C4H9NO4Se (Pc)

This crystal was modelled from C4H9NO4S (Pc) by replacing S by Se.

HSE06+D3: hybrid DFT (VASP), gave the structure
r2SCAN+D3(BJ): meta-GGA DFT (our DFT code), relaxed for itself
MACE-MPA-0+D3(BJ): machine-learned potential, relaxed for itself

Computing times, on virtual CPUs of a shared Intel Xeon server
Method | k-points | One run
HSE06+D3 (VASP) | 2×3×1 | not given
r2SCAN+D3(BJ) (our DFT code) | 4×5×2 | 1.9 min on 2 CPUs
r2SCAN+D4 (our DFT code) | 4×5×2 | 2 min on 4 CPUs
RS-DDH (VASP) | 2×3×1 | not given
MACE-MPA-0+D3(BJ) | n/a | 1.3 s on 1 CPU
One run is the wall time to compute the 38-atom cell from scratch, at fixed geometry with those k-points, plus any analysis of its bands, orbitals and charges, which differs between methods. One run of RS-DDH (VASP) leaves out the run for its permittivity. Semilocal runs correct the energies, forces and stresses of HSE06+D3 (VASP) for a coarse k-mesh, and a single run's time leaves them out.

The formation energy's elemental references include diamond-cubic C. HSE06+D3 (VASP): In tests on layered crystals, this functional mostly had a layer's own lattice within 1%, but put the layers 2 to 3% too far apart. The HSE06+D3 k-mesh is coarse, which can put its gap about 0.1 eV off.

The crystal is monoclinic, Pc (No. 7), with a = 7.195 Å, b = 4.887 Å, c = 12.018 Å, β = 117.5°. Its sites are H 2a (0.891, 0.617, 0.4951), 2a (0.707, 0.362, 0.4081), 2a (0.872, 0.375, 0.2711), 2a (0.060, 0.631, 0.3527), 2a (0.508, 0.173, 0.6411), 2a (0.303, 0.685, 0.1475), 2a (0.277, 0.148, 0.5181), 2a (0.327, 0.032, 0.1489), 2a (0.410, 0.029, 0.8774); C 2a (0.583, 0.670, 0.4779), 2a (0.763, 0.492, 0.4915), 2a (0.994, 0.502, 0.2688), 2a (0.168, 0.320, 0.2741); N 2a (0.352, 0.150, 0.6148); O 2a (0.542, 0.140, 0.8921), 2a (0.486, 0.358, 0.0373), 2a (0.250, 0.356, 0.2037), 2a (0.221, 0.130, 0.3557); Se 2a (0.870, 0.241, 0.6314).

Method | Band gap (eV) | Formation energy (eV/atom) | Volume per atom (Å³) | Harmonic-mean electron mass (m_e)
HSE06+D3 | 5.16 | n/a | 9.86 | n/a
r2SCAN+D3(BJ) | 4.17 | −0.617 | 9.67 | 2.622
MACE-MPA-0+D3(BJ) | n/a | −0.725 | 10.17 | n/a

In HSE06+D3 the gap is indirect; the valence edge is mainly Se p. The hybrid RS-DDH in the program VASP disagrees on the band gap, giving 7.09 eV.